Relaxed structures: TiWNS

In TiWNS, every N atom was replaced by C or P. Each began in the structure of TiWNS, and the atoms and the lattice relaxed within its symmetry.

TiWCS (P-6m2), held on the lattice of TiWNS, relaxed in PBEsol (VASP):
{"group": "P-6m2", "cell": {"a": 3.18, "c": 11.163}, "sites": [["C", "2g", 0, 0, 0.2548], ["S", "1d", "1/3", "2/3", 0.5], ["S", "1e", "2/3", "1/3", 0], ["Ti", "2i", "2/3", "1/3", 0.3511], ["W", "2h", "1/3", "2/3", 0.161]]}
